Relaxed structures: SnSi4C5

Biaxial strain was applied to SnSi4C5 in the (0001) plane. Positive strain is tensile. Indices refer to the conventional cell of the ordered crystal (P3m1). The atoms and the rest of the lattice relaxed, so that the only stress is the imposed one.

SnSi4C5 (P3m1), -0.8% biaxial strain in the (0001) plane, relaxed in PBEsol (VASP):
{"group": "P3m1", "cell": {"a": 3.149, "c": 13.088}, "sites": [["C", "1a", 0, 0, 0.0319], ["C", "1a", 0, 0, 0.4593], ["C", "1b", "1/3", "2/3", 0.2708], ["C", "1b", "1/3", "2/3", 0.8422], ["C", "1c", "2/3", "1/3", 0.6507], ["Si", "1a", 0, 0, 0.6033], ["Si", "1b", "1/3", "2/3", 0.4118], ["Si", "1b", "1/3", "2/3", 0.9864], ["Si", "1c", "2/3", "1/3", 0.7947], ["Sn", "1a", 0, 0, 0.199]]}

SnSi4C5 (P3m1), +0.8% biaxial strain in the (0001) plane, relaxed in PBEsol (VASP):
{"group": "P3m1", "cell": {"a": 3.2, "c": 13.036}, "sites": [["C", "1a", 0, 0, 0.0318], ["C", "1a", 0, 0, 0.4587], ["C", "1b", "1/3", "2/3", 0.2698], ["C", "1b", "1/3", "2/3", 0.8419], ["C", "1c", "2/3", "1/3", 0.6503], ["Si", "1a", 0, 0, 0.6035], ["Si", "1b", "1/3", "2/3", 0.4118], ["Si", "1b", "1/3", "2/3", 0.9869], ["Si", "1c", "2/3", "1/3", 0.7951], ["Sn", "1a", 0, 0, 0.2]]}

SnSi4C5 (P3m1), +1.6% biaxial strain in the (0001) plane, relaxed in PBEsol (VASP):
{"group": "P3m1", "cell": {"a": 3.225, "c": 13.012}, "sites": [["C", "1a", 0, 0, 0.0318], ["C", "1a", 0, 0, 0.4585], ["C", "1b", "1/3", "2/3", 0.2693], ["C", "1b", "1/3", "2/3", 0.8419], ["C", "1c", "2/3", "1/3", 0.6501], ["Si", "1a", 0, 0, 0.6036], ["Si", "1b", "1/3", "2/3", 0.4118], ["Si", "1b", "1/3", "2/3", 0.9872], ["Si", "1c", "2/3", "1/3", 0.7953], ["Sn", "1a", 0, 0, 0.2004]]}

SnSi4C5 (P3m1), +1.6% biaxial strain in the (0001) plane, other dimensions held, relaxed in PBEsol (VASP):
{"group": "P3m1", "cell": {"a": 3.225, "c": 13.062}, "sites": [["C", "1a", 0, 0, 0.0318], ["C", "1a", 0, 0, 0.4586], ["C", "1b", "1/3", "2/3", 0.2695], ["C", "1b", "1/3", "2/3", 0.8419], ["C", "1c", "2/3", "1/3", 0.6502], ["Si", "1a", 0, 0, 0.6035], ["Si", "1b", "1/3", "2/3", 0.4117], ["Si", "1b", "1/3", "2/3", 0.9871], ["Si", "1c", "2/3", "1/3", 0.7952], ["Sn", "1a", 0, 0, 0.2004]]}
